Crystal record: Ba2Lu2CuAgS6 (Amm2)

Ba2Lu2CuAgS6 was built from BaYCuS3 (Cmcm) by replacing Y by Lu, then replacing 50% of the Cu by Ag in an ordered pattern.

How was it computed?
The geometry is from PBEsol (GPAW, 550 eV cutoff) under symmetry constraints. Single-point runs followed with the hybrid HSE06 (VASP) and PBEsol+U (VASP; U = 5.2 eV on Cu d).

Computing times, on virtual CPUs of a shared AMD EPYC server
Method | k-points | One run
PBEsol (GPAW) | 7×7×3 | 5.1 min on 6 CPUs
PBEsol+U (VASP) | 7×7×3 | not given
r2SCAN (VASP) | 7×7×3 | not given
MS0 (VASP) | 7×7×3 | not given
HSE06 (VASP) | 4×4×2 | not given
One run is the wall time to compute the 12-atom cell from scratch, at fixed geometry with those k-points, plus any analysis of its bands, orbitals and charges, which differs between methods.

The formation energy's elemental references include the S8 molecule. Optical values are for the mean permittivity over polarisations, from direct transitions, broadened by 0.1 eV or more, and lack excitons, local fields and phonons. They have a k-mesh of their own (10×10×4), which can leave them a few per cent off. For HSE06 they come from the transitions of PBEsol, all moved by the difference between the direct gaps, which can jump by a few tenths of an eV where that gap changes its k-point or its bands. The onset of absorption is not the band gap. In tests on known crystals, it was typically 23% too low in PBEsol and 8% too low in r2SCAN, but 9% too high with the hybrid HSE06. In tests on transparent crystals, the index at 589 nm was typically 11% too high in PBEsol and 6% too high in r2SCAN, and 3 or 4% off with the hybrid HSE06.

What does the calculation predict?
Property | PBEsol | HSE06 | PBEsol+U
Band gap (eV) | 1.17 | 2.22 | 1.31
Formation energy (eV/atom) | −1.704 | n/a | n/a
Volume per atom (Å³) | 22.27 | n/a | n/a
Onset of strong absorption (10 per μm), in eV | 2.99 | 3.96 | n/a
Reflectance at 589 nm (%) | 25.9 | 21.1 | n/a
Refractive index at 589 nm | 3.07 | 2.70 | n/a

In PBEsol the gap is indirect; the valence edge is mainly S p and Cu d.

What is known of its stability?
At 0 K, the machine-learned potential PET-MAD-S 1.6+D3(BJ) finds no imaginary vibration in a supercell of 48 atoms.

Where are the atoms?
{"space_group": "Amm2 (No. 38)", "abc_angstrom": [10.009, 3.973, 13.442], "angles": [90, 90, 90], "sites": [["S", "2b", 0.5, 0, 0.9231], ["S", "2a", 0, 0, 0.065], ["S", "4c", 0.1898, 0, 0.3713], ["S", "4c", 0.2952, 0, 0.6351], ["Ag", "2b", 0.5, 0, 0.5336], ["Cu", "2a", 0, 0, 0.4692], ["Lu", "4c", 0.2476, 0, 0.9995], ["Ba", "2b", 0.5, 0, 0.2522], ["Ba", "2a", 0, 0, 0.7449]]}